Relaxed structures: MgSc2CSb

One point defect at a time was put into MgSc2CSb: Mg-on-Sc antisite; C interstitial. The perfect cell has 30 atoms. Its lattice was held, and the atoms relaxed.

MgSc2CSb (P4/mmm), relaxed in PBEsol (Quantum ESPRESSO):
{"group": "P4/mmm", "cell": {"a": 4.513, "c": 4.318}, "sites": [["C", "1b", 0, 0, 0.5], ["Mg", "1a", 0, 0, 0], ["Sb", "1c", 0.5, 0.5, 0], ["Sc", "2e", 0, 0.5, 0.5]]}

A neutral Mg-on-Sc antisite in MgSc2CSb (P4/mmm), 30-atom cell, relaxed in r2SCAN (VASP):
{"group": "C2/m", "cell": {"a": 12.601, "b": 9.125, "c": 9.815, "beta": 105.9}, "sites": [["C", "4h", 0, 0.2523, 0.5], ["C", "8j", 0.1675, 0.2497, 0.1677], ["Mg", "2d", 0, 0.5, 0.5], ["Mg", "4e", 0.25, 0.25, 0], ["Mg", "8j", 0.0836, 0.255, 0.3343], ["Sb", "4i", 0.0832, 0, 0.8335], ["Sb", "4i", 0.0843, 0.5, 0.8358], ["Sb", "4i", 0.2477, 0, 0.5005], ["Sc", "2c", 0, 0, 0.5], ["Sc", "4g", 0, 0.2561, 0], ["Sc", "4i", 0.1609, 0, 0.1636], ["Sc", "4i", 0.1707, 0.5, 0.1668], ["Sc", "8j", 0.1662, 0.2568, 0.6656]]}

A neutral Mg-on-Sc antisite in MgSc2CSb (P4/mmm), 30-atom cell, relaxed in PBEsol (Quantum ESPRESSO):
{"group": "C2/m", "cell": {"a": 12.492, "b": 9.026, "c": 9.744, "beta": 106.14}, "sites": [["C", "4h", 0, 0.2513, 0.5], ["C", "8j", 0.1675, 0.2496, 0.1677], ["Mg", "2d", 0, 0.5, 0.5], ["Mg", "4e", 0.25, 0.25, 0], ["Mg", "8j", 0.0835, 0.2544, 0.334], ["Sb", "4i", 0.0832, 0, 0.8336], ["Sb", "4i", 0.0845, 0.5, 0.8362], ["Sb", "4i", 0.2475, 0, 0.5003], ["Sc", "2c", 0, 0, 0.5], ["Sc", "4g", 0, 0.2559, 0], ["Sc", "4i", 0.161, 0, 0.1634], ["Sc", "4i", 0.1701, 0.5, 0.1668], ["Sc", "8j", 0.1665, 0.2558, 0.6658]]}

A neutral C interstitial in MgSc2CSb (P4/mmm), 30-atom cell, relaxed in r2SCAN (VASP):
{"group": "C2/m", "cell": {"a": 12.601, "b": 9.125, "c": 9.815, "beta": 105.9}, "sites": [["C", "2d", 0, 0.5, 0.5], ["C", "4g", 0, 0.2494, 0], ["C", "8j", 0.1669, 0.2489, 0.668], ["Mg", "4f", 0.25, 0.25, 0.5], ["Mg", "8j", 0.0818, 0.2496, 0.8326], ["Sb", "4i", 0.0837, 0, 0.3333], ["Sb", "4i", 0.0906, 0.5, 0.3191], ["Sb", "4i", 0.2493, 0, 0.0016], ["Sc", "2a", 0, 0, 0], ["Sc", "2b", 0, 0.5, 0], ["Sc", "4h", 0, 0.2584, 0.5], ["Sc", "4i", 0.1614, 0.5, 0.6616], ["Sc", "4i", 0.1641, 0, 0.667], ["Sc", "8j", 0.1684, 0.2492, 0.1645]]}

A neutral C interstitial in MgSc2CSb (P4/mmm), 30-atom cell, relaxed in PBEsol (Quantum ESPRESSO):
{"group": "C2/m", "cell": {"a": 12.492, "b": 9.026, "c": 9.744, "beta": 106.14}, "sites": [["C", "2d", 0, 0.5, 0.5], ["C", "4g", 0, 0.2496, 0], ["C", "8j", 0.1671, 0.2487, 0.668], ["Mg", "4f", 0.25, 0.25, 0.5], ["Mg", "8j", 0.0819, 0.2499, 0.8325], ["Sb", "4i", 0.0837, 0, 0.3332], ["Sb", "4i", 0.0902, 0.5, 0.3199], ["Sb", "4i", 0.2494, 0, 0.0015], ["Sc", "2a", 0, 0, 0], ["Sc", "2b", 0, 0.5, 0], ["Sc", "4h", 0, 0.2574, 0.5], ["Sc", "4i", 0.1621, 0.5, 0.6622], ["Sc", "4i", 0.1643, 0, 0.6672], ["Sc", "8j", 0.1683, 0.2491, 0.1645]]}
